Relaxed structures: Al2InGaP3As

In Al2InGaP3As, one Al atom in 12 (next to 2 As and 2 P) was replaced by Mg, Zn or Cd. All runs used one cell of 48 atoms, in which the atoms and the lattice relaxed.

Mg substituting for Al (next to 2 As and 2 P) in Al2InGaP3As (Cm), 1 in 12, relaxed in PBE:
48
Lattice="5.4898 6.0068 6.8614 5.4898 -6.0068 6.8614 7.8931 -6.0068 -6.8324" pbc="T T T"
Al 7.334 -4.006 -3.354
P 9.698 -8.011 -2.977
P 9.698 -4.002 -2.977
Ga 10.295 -6.007 -1.699
Ga 10.329 -2.004 -1.728
P 6.04 -4 -1.39
In 6.699 -6.007 0.007
In 6.737 -2.005 -0.001
P 2.575 0 0.439
P 9.217 -6.007 0.482
P 9.269 -1.994 0.466
Al 2.99 -2.03 1.716
Al 9.688 -8.012 1.758
Al 9.688 -4.002 1.758
Al 9.758 0 1.763
As 5.382 -2.067 2.21
As 12.107 -8.013 2.292
As 12.107 -4.001 2.292
As 12.175 0 2.252
Al 12.809 -6.007 3.514
Al 6.119 -3.995 3.49
Al 12.824 -2.001 3.507
Mg 6.186 0 3.49
P 8.496 -8.018 3.88
P 15.181 -6.007 3.888
P 8.496 -3.996 3.88
P 8.641 0 3.879
Ga 9.136 -6.007 5.118
Ga 15.819 -4.003 5.133
Ga 9.165 -1.988 5.121
Ga 9.165 1.988 5.121
P 4.808 -3.998 5.448
P 4.808 3.998 5.448
P 11.509 -6.007 5.475
P 11.53 -2.007 5.471
P 4.726 0 5.477
In 5.551 -6.007 6.806
In 5.483 -1.975 6.833
In 5.483 1.975 6.833
In 12.226 -4.002 6.861
P 14.759 -4.013 7.327
P 8.017 -1.985 7.281
P 8.017 1.985 7.281
Al 8.48 -3.977 8.577
Al 8.474 0 8.591
As 10.872 -3.94 9.072
As 10.892 0 9.137
Al 11.608 -2.012 10.351

Zn substituting for Al (next to 2 As and 2 P) in Al2InGaP3As (Cm), 1 in 12, relaxed in PBE:
48
Lattice="5.4613 6.0016 6.8503 5.4613 -6.0016 6.8503 7.8563 -6.0016 -6.8248" pbc="T T T"
Al 7.293 -4.003 -3.352
P 9.657 -8 -2.975
P 9.657 -4.003 -2.975
Ga 10.29 -6.002 -1.715
Ga 10.276 -2.003 -1.729
P 5.993 -3.998 -1.393
In 6.681 -6.002 -0.014
In 6.678 -2.003 0.006
P 2.558 0 0.441
P 9.202 -6.002 0.464
P 9.211 -1.996 0.458
Al 9.643 -8.005 1.746
Al 9.643 -3.998 1.746
Al 3 -2.012 1.726
Al 9.657 0 1.759
As 12.057 -8.004 2.276
As 12.057 -3.999 2.276
As 5.394 -1.983 2.262
As 12.078 0 2.261
Al 12.743 -6.002 3.502
Al 6.085 -3.981 3.477
Al 12.754 -1.999 3.498
Zn 6.137 0 3.512
P 8.454 -8.009 3.868
P 15.112 -6.002 3.877
P 8.454 -3.994 3.868
P 8.473 0 3.856
Ga 9.084 -6.002 5.107
Ga 15.737 -3.999 5.122
Ga 9.09 -1.976 5.099
Ga 9.09 1.976 5.099
P 4.786 -3.995 5.44
P 4.78 0 5.416
P 4.786 3.995 5.44
P 11.448 -6.002 5.464
P 11.454 -2.003 5.457
In 5.503 -6.002 6.81
In 5.474 -1.975 6.814
In 5.474 1.975 6.814
In 12.139 -3.998 6.856
P 14.672 -4.005 7.308
P 8.001 -1.994 7.28
P 8.001 1.994 7.28
Al 8.461 -3.989 8.576
Al 8.442 0 8.576
As 10.855 -4.019 9.112
As 10.856 0 9.112
Al 11.547 -2.02 10.328

Cd substituting for Al (next to 2 As and 2 P) in Al2InGaP3As (Cm), 1 in 12, relaxed in PBE:
48
Lattice="5.502 6.0015 6.8726 5.502 -6.0015 6.8726 7.9045 -6.0015 -6.8385" pbc="T T T"
Al 7.346 -4.006 -3.357
P 9.711 -8.004 -2.978
P 9.711 -3.999 -2.978
Ga 10.303 -6.001 -1.697
Ga 10.347 -2.002 -1.729
P 6.052 -4.002 -1.392
In 6.713 -6.001 0.013
In 6.763 -2.004 -0.015
P 2.577 0 0.438
P 9.231 -6.001 0.49
P 9.289 -1.993 0.47
Al 2.98 -2.028 1.717
Al 9.709 -8.004 1.764
Al 9.709 -3.999 1.764
Al 9.785 0 1.763
As 5.381 -2.104 2.178
As 12.125 -8.007 2.306
As 12.125 -3.996 2.306
As 12.199 0 2.255
Al 12.832 -6.001 3.524
Al 6.14 -3.995 3.513
Al 12.848 -1.996 3.516
Cd 6.205 0 3.506
P 8.516 -8.012 3.89
P 15.206 -6.001 3.901
P 8.516 -3.991 3.89
P 8.682 0 3.888
Ga 9.158 -6.001 5.13
Ga 15.849 -3.999 5.144
Ga 9.189 -1.99 5.136
Ga 9.189 1.99 5.136
P 11.532 -6.001 5.486
P 4.817 -3.992 5.457
P 11.555 -1.999 5.48
P 4.716 0 5.519
P 4.817 3.992 5.457
In 5.562 -6.001 6.815
In 12.265 -3.997 6.858
In 5.495 -1.981 6.856
In 5.495 1.981 6.856
P 14.791 -4.008 7.342
P 8.03 -1.98 7.292
P 8.03 1.98 7.292
Al 8.482 -3.974 8.59
Al 8.488 0 8.61
As 10.883 -3.897 9.051
As 10.911 0 9.152
Al 11.642 -2.007 10.385
